Relaxed structures: Zr2VS4Te2

Sheets with different numbers of layers were taken from layered Zr2VS4Te2, stacked as in the bulk. Each sheet stands free in vacuum, and its atoms and in-plane lattice relaxed.

A sheet of Zr2VS4Te2 (Cm), 1 layer, spin-polarized, relaxed in r2SCAN+D3(BJ):
9
Lattice="3.5756 0 0 -1.7878 9.6209 0 0 0 16.834" pbc="T T F"
Te 0 4.177 6.436
S 1.788 1.109 6.949
S 1.788 7.56 7.014
Zr 0 0.129 8.354
V 1.788 3.131 8.382
Zr 0 6.341 8.376
S 0 2.309 9.684
S 1.788 5.174 9.71
Te 0 8.552 10.381

A sheet of Zr2VS4Te2 (Cm), 1 layer, spin-polarized, relaxed in rVV10:
9
Lattice="3.6367 0 0 -1.8183 9.6045 0 0 0 16.834" pbc="T T F"
Te 0 4.144 6.442
S 1.818 1.117 6.934
S 1.818 7.536 6.99
Zr 0 0.116 8.343
V 1.818 3.13 8.383
Zr 0 6.315 8.374
S 0 2.33 9.686
S 1.818 5.18 9.74
Te 0 8.55 10.396

A sheet of Zr2VS4Te2 (Cm), 2 layers, spin-polarized, relaxed in r2SCAN+D3(BJ):
18
Lattice="3.5774 0 0 -1.7887 9.606 0 0 0 23.374" pbc="T T F"
Te 0 4.243 6.374
S 1.789 1.2 6.863
S 1.789 7.618 6.934
Zr 0 0.211 8.259
V 1.789 3.206 8.325
Zr 0 6.405 8.3
S 0 2.373 9.626
S 1.789 5.246 9.648
Te 0 8.636 10.274
Te 1.789 6.717 13.086
S 0 3.665 13.529
S 1.789 0.478 13.634
Zr 1.789 2.687 14.933
V 0 5.68 15.004
Zr 1.789 8.89 15.021
S 1.789 4.841 16.298
S 0 7.71 16.346
Te 0 1.509 16.98

A sheet of Zr2VS4Te2 (Cm), 2 layers, spin-polarized, relaxed in rVV10:
18
Lattice="3.652 0 0 -1.826 9.5831 0 0 0 23.374" pbc="T T F"
Te 0 4.172 6.437
S 1.826 1.182 6.906
S 1.826 7.557 6.959
Zr 0 0.17 8.299
Zr 0 6.345 8.34
V 1.826 3.181 8.387
S 0 2.363 9.687
S 1.826 5.22 9.728
Te 0 8.6 10.332
Te 1.826 6.704 13.045
S 0 3.686 13.456
S 1.826 0.49 13.566
Zr 1.826 2.7 14.866
V 0 5.703 14.944
Zr 1.826 8.883 14.977
S 1.826 4.885 16.237
S 0 7.731 16.325
Te 0 1.55 16.944
